Relaxed structures: Hf3W3C4Si2

The amount of Nb in Hf3W3C4Si2 was varied, by putting it in place of one Hf atom (site 2 of 3) in cells of 36 and 24 atoms. In each cell the atoms and the lattice relaxed.

Hf3W3C4Si2 (P3m1), relaxed in r2SCAN:
{"group": "P3m1", "cell": {"a": 3.209, "c": 17.616}, "sites": [["C", "1b", "1/3", "2/3", 0.5661], ["C", "1b", "1/3", "2/3", 0.9181], ["C", "1c", "2/3", "1/3", 0.0747], ["C", "1c", "2/3", "1/3", 0.4264], ["Hf", "1a", 0, 0, 0.9955], ["Hf", "1b", "1/3", "2/3", 0.1445], ["Hf", "1c", "2/3", "1/3", 0.6391], ["Si", "1a", 0, 0, 0.2619], ["Si", "1a", 0, 0, 0.7547], ["W", "1a", 0, 0, 0.4994], ["W", "1b", "1/3", "2/3", 0.364], ["W", "1c", "2/3", "1/3", 0.8557]]}

Hf3W3C4Si2 (P3m1), relaxed in PBEsol:
{"group": "P3m1", "cell": {"a": 3.174, "c": 17.703}, "sites": [["C", "1b", "1/3", "2/3", 0.5658], ["C", "1b", "1/3", "2/3", 0.9188], ["C", "1c", "2/3", "1/3", 0.0741], ["C", "1c", "2/3", "1/3", 0.4269], ["Hf", "1a", 0, 0, 0.9959], ["Hf", "1b", "1/3", "2/3", 0.1436], ["Hf", "1c", "2/3", "1/3", 0.6386], ["Si", "1a", 0, 0, 0.2609], ["Si", "1a", 0, 0, 0.7546], ["W", "1a", 0, 0, 0.4997], ["W", "1b", "1/3", "2/3", 0.3644], ["W", "1c", "2/3", "1/3", 0.8568]]}

Hf3W3C4Si2 (P3m1), relaxed in HSE06:
{"group": "P3m1", "cell": {"a": 3.208, "c": 17.533}, "sites": [["C", "1b", "1/3", "2/3", 0.5657], ["C", "1b", "1/3", "2/3", 0.9176], ["C", "1c", "2/3", "1/3", 0.0748], ["C", "1c", "2/3", "1/3", 0.4263], ["Hf", "1a", 0, 0, 0.995], ["Hf", "1b", "1/3", "2/3", 0.1445], ["Hf", "1c", "2/3", "1/3", 0.6386], ["Si", "1a", 0, 0, 0.2631], ["Si", "1a", 0, 0, 0.7548], ["W", "1a", 0, 0, 0.4984], ["W", "1b", "1/3", "2/3", 0.3657], ["W", "1c", "2/3", "1/3", 0.8556]]}

Nb substituting for Hf (site 2 of 3) in Hf3W3C4Si2 (P3m1), 11.1% Nb, relaxed in r2SCAN (doubtful: the cells may differ in a second way, such as a distortion that only some of them made, so their differences needn't come from the stated change):
{"group": "P31m", "cell": {"a": 5.564, "c": 17.56}, "sites": [["C", "1a", 0, 0, 0.0744], ["C", "1a", 0, 0, 0.4251], ["C", "2b", "1/3", "2/3", 0.074], ["C", "2b", "1/3", "2/3", 0.4267], ["C", "3c", 0, 0.6498, 0.566], ["C", "3c", 0, 0.6648, 0.9172], ["Hf", "2b", "1/3", "2/3", 0.64], ["Hf", "3c", 0, 0.3333, 0.9949], ["Hf", "3c", 0, 0.6667, 0.1441], ["Nb", "1a", 0, 0, 0.6379], ["Si", "3c", 0, 0.3223, 0.7536], ["Si", "3c", 0, 0.3348, 0.2621], ["W", "1a", 0, 0, 0.8566], ["W", "2b", "1/3", "2/3", 0.8539], ["W", "3c", 0, 0.2981, 0.5039], ["W", "3c", 0, 0.6689, 0.3639]]}

Nb substituting for Hf (site 2 of 3) in Hf3W3C4Si2 (P3m1), 11.1% Nb, relaxed in PBEsol:
{"group": "P31m", "cell": {"a": 5.485, "c": 17.684}, "sites": [["C", "1a", 0, 0, 0.0742], ["C", "1a", 0, 0, 0.4279], ["C", "2b", "1/3", "2/3", 0.0738], ["C", "2b", "1/3", "2/3", 0.4277], ["C", "3c", 0, 0.6618, 0.5671], ["C", "3c", 0, 0.6628, 0.9183], ["Hf", "2b", "1/3", "2/3", 0.6404], ["Hf", "3c", 0, 0.3334, 0.9959], ["Hf", "3c", 0, 0.6664, 0.144], ["Nb", "1a", 0, 0, 0.6338], ["Si", "3c", 0, 0.3122, 0.7527], ["Si", "3c", 0, 0.334, 0.2613], ["W", "1a", 0, 0, 0.8595], ["W", "2b", "1/3", "2/3", 0.8543], ["W", "3c", 0, 0.3271, 0.4994], ["W", "3c", 0, 0.6682, 0.3654]]}

Nb substituting for Hf (site 2 of 3) in Hf3W3C4Si2 (P3m1), 11.1% Nb, relaxed in HSE06 (doubtful: the cells may differ in a second way, such as a distortion that only some of them made, so their differences needn't come from the stated change):
{"group": "P31m", "cell": {"a": 5.554, "c": 17.513}, "sites": [["C", "1a", 0, 0, 0.5744], ["C", "1a", 0, 0, 0.9255], ["C", "2b", "1/3", "2/3", 0.5733], ["C", "2b", "1/3", "2/3", 0.9259], ["C", "3c", 0, 0.3353, 0.0833], ["C", "3c", 0, 0.3501, 0.4345], ["Hf", "2b", "1/3", "2/3", 0.3607], ["Hf", "3c", 0, 0.3333, 0.856], ["Hf", "3c", 0, 0.6668, 0.0056], ["Nb", "1a", 0, 0, 0.3628], ["Si", "3c", 0, 0.6652, 0.737], ["Si", "3c", 0, 0.678, 0.2463], ["W", "1a", 0, 0, 0.1434], ["W", "2b", "1/3", "2/3", 0.146], ["W", "3c", 0, 0.3305, 0.6353], ["W", "3c", 0, 0.7029, 0.4961]]}

Nb substituting for Hf (site 2 of 3) in Hf3W3C4Si2 (P3m1), 16.7% Nb, relaxed in r2SCAN:
24
Lattice="3.202 0 0 -1.601 2.773 0 0 0 35.069" pbc="T T T"
C 1.601 0.924 1.357
Hf 0 1.849 2.592
Si 0 0 4.654
W 0 1.849 6.454
C 1.601 0.924 7.565
W 0 0 8.795
C 0 1.849 10.011
Nb 1.601 0.924 11.241
Si 0 0 13.128
W 1.601 0.924 14.911
C 0 1.849 16.02
Hf 0 0 17.381
C 1.601 0.924 18.777
Hf 0 1.849 20.012
Si 0 0 22.079
W 0 1.849 23.884
C 1.601 0.924 24.987
W 0 0 26.277
C 0 1.849 27.451
Hf 1.601 0.924 28.742
Si 0 0 30.781
W 1.601 0.924 32.564
C 0 1.849 33.666
Hf 0 0 35.031

Nb substituting for Hf (site 2 of 3) in Hf3W3C4Si2 (P3m1), 16.7% Nb, relaxed in PBEsol:
24
Lattice="3.1687 0 0 -1.5843 2.7441 0 0 0 35.2375" pbc="T T T"
C 1.584 0.915 1.355
Hf 0 1.829 2.591
Si 0 0 4.662
W 0 1.829 6.49
C 1.584 0.915 7.605
W 0 0 8.848
C 0 1.829 10.057
Nb 1.584 0.915 11.27
Si 0 0 13.191
W 1.584 0.915 15.004
C 0 1.829 16.108
Hf 0 0 17.474
C 1.584 0.915 18.858
Hf 0 1.829 20.094
Si 0 0 22.168
W 0 1.829 24.006
C 1.584 0.915 25.115
W 0 0 26.407
C 0 1.829 27.577
Hf 1.584 0.915 28.869
Si 0 0 30.928
W 1.584 0.915 32.742
C 0 1.829 33.841
Hf 0 0 35.209

Nb substituting for Hf (site 2 of 3) in Hf3W3C4Si2 (P3m1), 16.7% Nb, relaxed in HSE06:
24
Lattice="3.1936 0 0 -1.5968 2.7658 0 0 0 34.9889" pbc="T T T"
C 1.597 0.922 1.36
Hf 0 1.844 2.593
Si 0 0 4.667
W 0 1.844 6.467
C 1.597 0.922 7.559
W 0 0 8.763
C 0 1.844 9.99
Nb 1.597 0.922 11.21
Si 0 0 13.084
W 1.597 0.922 14.864
C 0 1.844 15.968
Hf 0 0 17.326
C 1.597 0.922 18.727
Hf 0 1.844 19.961
Si 0 0 22.043
W 0 1.844 23.858
C 1.597 0.922 24.929
W 0 0 26.202
C 0 1.844 27.375
Hf 1.597 0.922 28.673
Si 0 0 30.715
W 1.597 0.922 32.491
C 0 1.844 33.588
Hf 0 0 34.949
